Computed properties of HfZrSe3S3 (Pm)

The starting structure is that of ZrSe3 (P2_1/m), with half of the Se replaced by S and half of the Zr replaced by Hf in one ordered arrangement.

Method
The geometry is from PBE+D3(BJ) (VASP, 520 eV cutoff) under symmetry constraints. Single-point runs followed with the hybrid HSE06@PBE (GPAW).

Computing times, on virtual CPUs of a shared server
Method | k-points | One run
PBE+D3(BJ) (VASP) | 8×11×5 | not given
HSE06@PBE (GPAW) | 4×6×3 | 5.4 min on 8 CPUs
One run is the wall time to compute the 8-atom cell from scratch, at fixed geometry with those k-points, plus any analysis of its bands, orbitals and charges, which differs between methods.

The formation energy's elemental references include the S8 molecule.

Structure
The crystal is monoclinic (Pm). Its primitive cell in extended XYZ format, in Å:
8
Lattice="5.237 0 0.0287 0 3.6471 0 -1.1783 0 9.0147" pbc="T T T"
S 4.368 0 1.552
S 2.283 0 1.57
S 3.322 0 4.958
Se -0.42 1.824 7.664
Se 1.959 1.824 7.468
Se 0.702 1.824 3.941
Zr 0.692 0 5.927
Hf 3.329 1.824 3.092

Hf has 6 S at 2.60 to 2.61 and 2 Se at 2.75 to 2.76 Å; Zr has 2 S at 2.79 to 2.80 and 6 Se at 2.70 to 2.75 Å.

Properties
Property | Method and value
Band gap (eV) | PBE+D3(BJ) gives 0.27, HSE06@PBE gives 0.90
Formation energy (eV/atom) | PBE+D3(BJ) gives −1.205
Volume per atom (Å³) | PBE+D3(BJ) gives 21.54